Relaxed structures: Sn4SeS3Te4

Shear strain was applied to Sn4SeS3Te4 between [010] and [100]. The strain is the decrease of the right angle between them, in hundredths of a radian. Indices refer to the conventional cell of the ordered crystal (Cm). Only the atoms relaxed in the strained cells.

Sn4SeS3Te4 (Cm), relaxed in rev-vdW-DF2 (VASP):
{"group": "Cm", "cell": {"a": 12.668, "b": 7.816, "c": 9.086, "beta": 131.3}, "sites": [["S", "2a", 0.2269, 0.5, 0.6795], ["S", "2a", 0.2269, 0, 0.6796], ["S", "2a", 0.2699, 0.5, 0.3229], ["Se", "2a", 0.286, 0, 0.3243], ["Sn", "2a", 0.0006, 0, 0.9962], ["Sn", "2a", 0.4979, 0, 0.0001], ["Sn", "4b", 0.2487, 0.2524, 0.5018], ["Te", "4b", 0.055, 0.2523, 0.8156], ["Te", "4b", 0.4422, 0.2547, 0.1813]]}

Sn4SeS3Te4 (Cm), +1.2% shear strain between [010] and [100], relaxed in r2SCAN+D3(BJ) (VASP):
12
Lattice="7.8388 0.0485 -0.0002 -3.9174 0.3508 -6.7203 3.957 6.4966 -0.0215" pbc="T T T"
Sn 3.958 6.862 -6.739
Sn 7.878 6.891 -6.721
Te -1.966 2.115 -5.494
Te 1.96 2.138 -5.495
S 3.964 5.362 -4.6
S 7.883 5.37 -4.594
Sn 1.982 6.655 -3.392
Sn 5.936 6.678 -3.392
S 3.915 1.502 -2.155
Se -0.003 1.641 -2.155
Te 5.909 4.74 -1.238
Te 9.851 4.765 -1.239

Sn4SeS3Te4 (Cm), +1.2% shear strain between [010] and [100], relaxed in rev-vdW-DF2 (VASP):
12
Lattice="7.8168 0.0475 0.0001 -3.9064 0.3134 -6.8288 3.9459 6.3555 0.0069" pbc="T T T"
Sn 3.909 0.392 -6.803
Te -1.938 2.128 -5.569
Te 1.933 2.151 -5.569
S 3.952 5.155 -4.634
S 7.86 5.179 -4.633
Sn 1.975 6.486 -3.419
Sn 5.921 6.509 -3.42
S 3.905 1.506 -2.205
Se -0.002 1.678 -2.215
Te 5.865 4.548 -1.231
Te 9.849 4.572 -1.232
Sn 7.854 6.351 0.006

Sn4SeS3Te4 (Cm), +2.4% shear strain between [010] and [100], relaxed in r2SCAN+D3(BJ) (VASP):
12
Lattice="7.8388 0.0971 -0.0003 -3.9153 0.3265 -6.7202 3.9946 6.5209 -0.0216" pbc="T T T"
Sn 3.998 6.889 -6.739
Sn 7.917 6.936 -6.722
Te -1.972 2.104 -5.494
Te 1.959 2.151 -5.496
S 4.008 5.388 -4.6
S 7.928 5.417 -4.594
Sn 2.021 6.667 -3.392
Sn 5.977 6.715 -3.392
S 3.911 1.527 -2.156
Se -0.006 1.64 -2.155
Te 5.952 4.776 -1.237
Te 9.89 4.825 -1.24

Sn4SeS3Te4 (Cm), +2.4% shear strain between [010] and [100], relaxed in rev-vdW-DF2 (VASP):
12
Lattice="7.8168 0.095 0.0001 -3.9043 0.2896 -6.8288 3.9834 6.3793 0.0069" pbc="T T T"
Sn 3.91 0.416 -6.803
Te -1.94 2.116 -5.57
Te 1.931 2.163 -5.569
S 3.994 5.179 -4.633
S 7.904 5.227 -4.633
Sn 2.015 6.498 -3.418
Sn 5.961 6.544 -3.421
S 3.902 1.529 -2.205
Se -0.004 1.678 -2.215
Te 5.905 4.583 -1.23
Te 9.889 4.631 -1.233
Sn 7.891 6.398 0.006

Sn4SeS3Te4 (Cm), +3.6% shear strain between [010] and [100], relaxed in r2SCAN+D3(BJ) (VASP):
12
Lattice="7.8388 0.1456 -0.0005 -3.9133 0.3022 -6.7201 4.0323 6.5452 -0.0217" pbc="T T T"
Sn 4.037 6.912 -6.74
Sn 7.956 6.986 -6.721
Te -1.973 2.091 -5.494
Te 1.955 2.163 -5.497
S 4.053 5.412 -4.6
S 7.972 5.467 -4.593
Sn 2.06 6.679 -3.391
Sn 6.016 6.751 -3.393
Se -0.009 1.64 -2.156
S 3.906 1.551 -2.157
Te 5.993 4.814 -1.235
Te 9.933 4.885 -1.24

Sn4SeS3Te4 (Cm), +3.6% shear strain between [010] and [100], relaxed in rev-vdW-DF2 (VASP):
12
Lattice="7.8168 0.1425 0.0002 -3.9023 0.2659 -6.8288 4.0209 6.403 0.007" pbc="T T T"
Sn 3.911 0.44 -6.802
Te -1.942 2.105 -5.571
Te 1.928 2.174 -5.569
S 4.037 5.203 -4.632
S 7.948 5.275 -4.632
Sn 2.054 6.512 -3.418
Sn 6.001 6.578 -3.422
S 3.898 1.553 -2.206
Se -0.005 1.678 -2.216
Te 5.944 4.618 -1.228
Te 9.929 4.691 -1.233
Sn 7.929 6.445 0.006
